Computed properties of BaTiAs2S8 (P-3)

This crystal was built from BaTiP2S8 (P-3) by replacing P by As.

Structure relaxed by HSE06 in our DFT code. Also run on that structure: GLLB-SC (GPAW) and the hybrid HISS (our DFT code). Relaxed separately: r2SCAN (our DFT code).

Computing times, on virtual CPUs of a shared Intel Xeon server
Method | k-points | One run
HSE06 (our DFT code) | 5×5×3 | 2.5 min on 2 CPUs
HSE06 (VASP) | 3×3×2 | not given
r2SCAN (our DFT code) | 5×5×3 | 77 s on 1 CPU
GLLB-SC (GPAW) | 5×5×3 | not given
HISS (our DFT code) | 3×3×2 | 2.3 min on 1 CPU
One run is the wall time to compute the 12-atom cell from scratch, at fixed geometry with those k-points, plus any analysis of its bands, orbitals and charges, which differs between methods. Semilocal runs correct the energies, forces and stresses of HSE06 (VASP) for a coarse k-mesh, and a single run's time leaves them out.

The formation energy's elemental references include the S8 molecule. HISS is a doubly range-separated hybrid on PBE, with exact exchange only at middle range.

The crystal is trigonal (P-3). Its primitive cell in fractional coordinates:
a, b, c = 6.07, 6.07, 8.814 Å; α, β, γ = 90°, 90°, 120°
As 0.3333 0.6667 0.2711
As 0.6667 0.3333 0.7289
S 0.3333 0.6667 0.0316
S 0.6667 0.3333 0.9684
S 0.9873 0.3116 0.3353
S 0.0127 0.6884 0.6647
S 0.6884 0.6756 0.3353
S 0.3116 0.3244 0.6647
S 0.3244 0.0127 0.3353
S 0.6756 0.9873 0.6647
Ti 0 0 0.5
Ba 0 0 0

Ti has 6 S at 2.42 Å; As has 4 S at 2.11 to 2.20 Å.

Property | HSE06 | r2SCAN | GLLB-SC | HISS
Band gap (eV) | 1.37 | 0.75 | 1.35 | 1.70
Formation energy (eV/atom) | −0.730 | −0.813 | n/a | n/a
Volume per atom (Å³) | 23.44 | 23.33 | n/a | n/a
Harmonic-mean electron mass (m_e) | n/a | 1.295 | 1.287 | n/a
Harmonic-mean hole mass (m_e) | n/a | 1.10 | 1.29 | n/a

In HSE06 the gap is indirect. PBEsol in the program Quantum ESPRESSO disagrees on the harmonic-mean electron mass, giving 0.821 m_e.